Relaxed structures: As2Se5

In As2Se5, every As atom was replaced by P, Sb or Bi. Each began in the structure of As2Se5, and the atoms and the lattice relaxed within its symmetry.

Sb2Se5 (C2/m), unstable to distortion according to a learned potential, relaxed in rev-vdW-DF2 (VASP):
{"group": "C2/m", "cell": {"a": 13.256, "b": 3.866, "c": 8.711, "beta": 118.17}, "sites": [["Sb", "4i", 0.1862, 0.5, 0.8158], ["Se", "2a", 0, 0, 0], ["Se", "4i", 0.0289, 0.5, 0.2356], ["Se", "4i", 0.1682, 0, 0.5991]]}

Bi2Se5 (C2/m), unstable to distortion according to a learned potential, relaxed in rev-vdW-DF2 (VASP):
{"group": "C2/m", "cell": {"a": 13.371, "b": 3.915, "c": 8.386, "beta": 108.39}, "sites": [["Bi", "4i", 0.1509, 0.5, 0.8049], ["Se", "2a", 0, 0, 0], ["Se", "4i", 0.0607, 0.5, 0.237], ["Se", "4i", 0.1567, 0, 0.5857]]}

Sb2Se5 (C2/m), held on the lattice of As2Se5, relaxed in rev-vdW-DF2 (VASP):
{"group": "C2/m", "cell": {"a": 12.899, "b": 3.688, "c": 8.185, "beta": 115.08}, "sites": [["Sb", "4i", 0.2096, 0.5, 0.8235], ["Se", "2a", 0, 0, 0], ["Se", "4i", 0.0103, 0.5, 0.2412], ["Se", "4i", 0.1869, 0, 0.5873]]}
